Computed properties of K4Na2Al2As3P (Cm)

K4Na2Al2As3P was built from K2NaGaAs2 (Ibam) by replacing Ga by Al, then replacing 25% of the As by P in an ordered pattern.

Method
We optimised the atoms and lattice with plane-wave PBE in our DFT code, keeping the symmetry. We then ran PBEsol (VASP) on the result. For comparison we relaxed it with the machine-learned potential PET-OMat-S.

Computing times, on virtual CPUs of a shared Intel Xeon (Granite Rapids) server
Method | k-points | One run
PBE (our DFT code) | 4×4×4 | 2.4 min on 1 CPU
PBEsol (VASP) | 4×4×4 | not given
PET-OMat-S | n/a | under 1 s on 1 CPU
One run is the wall time to compute the 12-atom cell from scratch, at fixed geometry with those k-points, plus any analysis of its bands, orbitals and charges, which differs between methods.

The formation energy's elemental references include orthorhombic P. In PBEsol, the valence edge lies off the points of symmetry and was only roughly located, which at times puts the hole mass 10% or more off.

Properties
Property | Method and value
Band gap (eV) | PBE gives 1.13, PBEsol gives 1.05
Formation energy (eV/atom) | PBE gives −0.576, PET-OMat-S gives −0.569
Volume per atom (Å³) | PBE gives 27.43, PET-OMat-S gives 27.48
Mean static permittivity | PBE gives 12.2
Bulk modulus (GPa) | PBE gives 22, PET-OMat-S gives 22
Harmonic-mean electron mass (m_e) | PBE gives 0.163, PBEsol gives 0.155
Harmonic-mean hole mass (m_e) | PBEsol gives 2.26

In PBE the gap is indirect; the valence edge is mainly As p and P p; the conduction edge is mainly K s and As s.

Stability
At 0 K, PBE finds no imaginary vibration at the zone centre.

Structure
data_K4Na2Al2As3P
_symmetry_space_group_name_H-M 'Cm'
_symmetry_Int_Tables_number 8
_cell_length_a 16.468
_cell_length_b 6.471
_cell_length_c 6.776
_cell_angle_alpha 90
_cell_angle_beta 114.24
_cell_angle_gamma 90
loop_
_atom_site_label
_atom_site_fract_x
_atom_site_fract_y
_atom_site_fract_z
Na1 0.0014 0.2518 0.5033
K1 0.326 0 0.5667
K2 0.8235 0 0.0809
K3 0.1742 0 0.9146
K4 0.676 0 0.427
Al1 0.0008 0.2541 0.9996
P1 0.5887 0 0.8947
As1 0.4049 0 0.1092
As2 0.9065 0 0.7056
As3 0.0958 0 0.2954